Computed properties of Mn4Ir2Co4CuAuAl4 (I-42m)

This crystal was derived from Mn2IrCo2CuAl2 (P-4m2) by replacing 50% of the Cu by Au in an ordered pattern.

How was it computed?
We optimised the atoms and lattice with plane-wave r2SCAN in VASP, keeping the symmetry. For comparison we relaxed it with PBEsol (VASP) and the machine-learned potential PET-OMat-S.

Computing times, on virtual CPUs of a shared Intel Xeon server
Method | k-points | One run
r2SCAN (VASP) | 6×6×6 | not given
r2SCAN (GPAW) | 6×6×6 | 25 min on 8 CPUs
PBEsol (VASP) | 6×6×6 | not given
TASK (VASP) | 6×6×6 | not given
PET-OMat-S | n/a | under 1 s on 1 CPU
PBEsol+DMFT (w2dynamics) | 6×6×6 | not given
One run is the wall time to compute the 16-atom cell from scratch, at fixed geometry with those k-points, plus any analysis of its bands, orbitals and charges, which differs between methods. DMFT's k-points and times are for primitive cells, which can have fewer atoms, and one run covers its bands and all the iterations of its loop.

r2SCAN tends to overstate a metal's moments. The formation energy's elemental references include antiferromagnetic fcc Mn. The density of states is a broadened average over interpolated bands, and can be 20% or more from the value at the Fermi level itself. The spins were started parallel, and another order may lie lower.

Where are the atoms?
data_Mn4Ir2Co4CuAuAl4
_symmetry_space_group_name_H-M 'I-42m'
_symmetry_Int_Tables_number 121
_cell_length_a 5.932
_cell_length_b 5.932
_cell_length_c 11.877
_cell_angle_alpha 90
_cell_angle_beta 90
_cell_angle_gamma 90
loop_
_atom_site_label
_atom_site_fract_x
_atom_site_fract_y
_atom_site_fract_z
Al1 0.245 0.245 0.1287
Mn1 0.2573 0.2573 0.3744
Co1 0 0 0.2524
Co2 0 0.5 0
Au1 0 0 0.5
Cu1 0 0 0
Ir1 0 0.5 0.25

What does the calculation predict?
Property | Method and value
Formation energy (eV/atom) | r2SCAN gives −0.497, PBEsol gives −0.326, PET-OMat-S gives −0.366
Spin moment per atom (μB) | r2SCAN gives 1.25, PBEsol gives 1.07
Volume per atom (Å³) | r2SCAN gives 13.06, PBEsol gives 12.52, PET-OMat-S gives 12.96
Bulk modulus (GPa) | PET-OMat-S gives 168
Density of states within 0.4 eV of E_F (states/eV per atom) | r2SCAN gives 0.31, PBEsol gives 0.51

It has no band gap in r2SCAN, and the states at the Fermi level are mainly Mn d, Co d and Ir d. Dynamical mean-field theory (PBEsol+DMFT in w2dynamics; U = 7.3 eV and J = 0.88 eV on Co d; U = 6 eV and J = 0.76 eV on Mn d) describes the paramagnet at 600 K. Such results depend on U and J. The paramagnet is a bad metal, in which d electrons of Mn scatter too strongly to form quasiparticles, so it has no mass enhancement. It has unscreened d moments of up to 3.6 μB.

What is known of its stability?
At 0 K, PET-OMat-S finds no imaginary vibration in a supercell of 64 atoms.